Relaxed structures: TiHf2NbO8

One point defect at a time was put into TiHf2NbO8: Hf vacancy (site 1 of 2); Nb-on-Hf antisite (site 1 of 2). The perfect cell has 24 atoms. Its lattice was held, and the atoms relaxed.

TiHf2NbO8 (Cmm2), spin-polarized, relaxed in r2SCAN:
{"group": "Cmm2", "cell": {"a": 6.712, "b": 6.777, "c": 6.289}, "sites": [["Hf", "2a", 0, 0, 0.2512], ["Hf", "2b", 0, 0.5, 0.4993], ["Nb", "2a", 0, 0, 0.7615], ["O", "4d", 0.1926, 0.5, 0.2429], ["O", "4d", 0.1977, 0.5, 0.7558], ["O", "4e", 0, 0.1923, 0.5074], ["O", "4e", 0, 0.1961, 0.9891], ["Ti", "2b", 0, 0.5, 0.9977]]}

TiHf2NbO8 (Cmm2), spin-polarized, relaxed in PBEsol:
{"group": "Cmm2", "cell": {"a": 6.708, "b": 6.762, "c": 6.234}, "sites": [["Hf", "2a", 0, 0, 0.2481], ["Hf", "2b", 0, 0.5, 0.4998], ["Nb", "2a", 0, 0, 0.7588], ["O", "4d", 0.1923, 0.5, 0.2409], ["O", "4d", 0.1976, 0.5, 0.7598], ["O", "4e", 0, 0.1936, 0.5067], ["O", "4e", 0, 0.1995, 0.9901], ["Ti", "2b", 0, 0.5, 0.9983]]}

A neutral Hf vacancy (site 1 of 2) in TiHf2NbO8 (Cmm2), 24-atom cell, spin-polarized, relaxed in r2SCAN:
23
Lattice="0 6.7123 0 -6.7768 0 0 3.3884 -3.3562 6.2892" pbc="T T T"
Ti -3.388 0 0.049
O -3.388 1.278 1.48
O 0 2.269 1.474
O 0 4.443 1.474
O -3.388 5.435 1.48
Hf -3.388 3.356 1.568
Hf -3.388 0 3.1
O -4.693 3.356 3.194
O -2.084 3.356 3.194
O -1.376 0 3.346
O 1.376 0 3.346
Hf 0 3.356 3.277
Nb 0 0 4.56
O 0 -1.998 4.807
O -3.388 -1.335 4.764
O -3.388 1.335 4.764
O 0 1.998 4.807
Nb -3.388 3.356 4.954
O -1.921 3.356 6.076
O 1.921 3.356 6.076
Ti -3.388 0 6.167
O -1.381 0 6.266
O 1.381 0 6.266

A neutral Hf vacancy (site 1 of 2) in TiHf2NbO8 (Cmm2), 24-atom cell, spin-polarized, relaxed in PBEsol:
23
Lattice="0 6.7077 0 -6.7615 0 0 3.3808 -3.3539 6.2344" pbc="T T T"
Ti -3.381 0 0.045
O -3.381 1.28 1.469
O 0 2.23 1.464
Hf -3.381 3.354 1.545
O 0 4.477 1.464
O -3.381 5.428 1.469
Hf -3.381 0 3.091
O -4.678 3.354 3.174
O -2.084 3.354 3.174
Hf 0 3.354 3.204
O -1.374 0 3.312
O 1.374 0 3.312
Nb 0 0 4.536
O -3.381 -1.34 4.732
O -3.381 1.34 4.732
O 0 -2 4.759
O 0 2 4.759
Nb -3.381 3.354 4.891
O -1.907 3.354 6.016
O 1.907 3.354 6.016
Ti -3.381 0 6.183
O -1.366 0 6.194
O 1.366 0 6.194

A neutral Nb-on-Hf antisite (site 1 of 2) in TiHf2NbO8 (Cmm2), 24-atom cell, spin-polarized, relaxed in r2SCAN:
24
Lattice="0 6.7123 0 -6.7768 0 0 3.3884 -3.3562 6.2892" pbc="T T T"
Ti 0 3.356 0.022
Ti -3.388 0 0.106
Nb 0 0 1.377
O -3.388 1.286 1.541
O 0 2.018 1.49
O 0 4.695 1.49
O -3.388 5.427 1.541
Hf -3.388 3.356 1.606
Hf -3.388 0 3.191
O -1.293 0 3.164
O 1.293 0 3.164
O -4.713 3.356 3.159
O -2.064 3.356 3.159
Hf 0 3.356 3.198
Nb 0 0 4.718
O 0 -2.012 4.759
O -3.388 -1.338 4.791
O -3.388 1.338 4.791
O 0 2.012 4.759
Nb -3.388 3.356 4.899
O -1.331 0 6.194
O 1.331 0 6.194
O -1.907 3.356 6.223
O 1.907 3.356 6.223

A neutral Nb-on-Hf antisite (site 1 of 2) in TiHf2NbO8 (Cmm2), 24-atom cell, spin-polarized, relaxed in PBEsol:
24
Lattice="0 6.7077 0 -6.7615 0 0 3.3808 -3.3539 6.2344" pbc="T T T"
Ti 0 3.354 0.024
Ti -3.381 0 0.107
Nb 0 0 1.372
O -3.381 1.291 1.53
O 0 2.022 1.473
O 0 4.686 1.473
O -3.381 5.417 1.53
Hf -3.381 3.354 1.592
O -1.289 0 3.124
O 1.289 0 3.124
O -4.702 3.354 3.14
O -2.06 3.354 3.14
Hf -3.381 0 3.163
Hf 0 3.354 3.177
O 0 -2.009 4.724
Nb 0 0 4.67
O 0 2.009 4.724
O -3.381 -1.332 4.756
O -3.381 1.332 4.756
Nb -3.381 3.354 4.848
O -1.34 0 6.14
O 1.34 0 6.14
O -1.906 3.354 6.161
O 1.906 3.354 6.161
